K2LiOs2O6 (R-3)

K2LiOs2O6 was built from Rb2LiOs2O6 (R-3) by replacing Rb by K.

The geometry is from PBE (Quantum ESPRESSO, 45 Ry cutoff) under symmetry constraints. Values from the machine-learned potential SevenNet-l3i5 follow a separate relaxation.

Computing times, on virtual CPUs of a shared server
Method | k-points | One run
PBE (Quantum ESPRESSO) | 7×7×7 | 2.7 min on 16 CPUs
SevenNet-l3i5 | n/a | under 1 s on 1 CPU
One run is the wall time to compute the 11-atom cell from scratch, at fixed geometry with those k-points, plus any analysis of its bands, orbitals and charges, which differs between methods.

A machine-learned potential finds that this structure, once disturbed, distorts and gains at least 18 meV per atom. PBE often misses the gap of magnetic compounds like this one. The spins were started parallel, and another order may lie lower.

Property | Method and value
Formation energy (eV/atom) | PBE gives −1.253, SevenNet-l3i5 gives −1.262
Spin moment per atom (μB) | PBE gives 0.09
Volume per atom (Å³) | PBE gives 14.20, SevenNet-l3i5 gives 14.12
Bulk modulus (GPa) | SevenNet-l3i5 gives 67

It has no band gap in PBE.

At 0 K, SevenNet-l3i5 finds no imaginary vibration in a supercell of 44 atoms.

The crystal is trigonal, R-3 (No. 148, hexagonal axes), with a = 5.429 Å, c = 18.358 Å. Its sites are Li 3a (0, 0, 0); O 18f (0.0375, 0.3291, 0.2771); K 6c (0, 0, 0.1572); Os 6c (0, 0, 0.3353).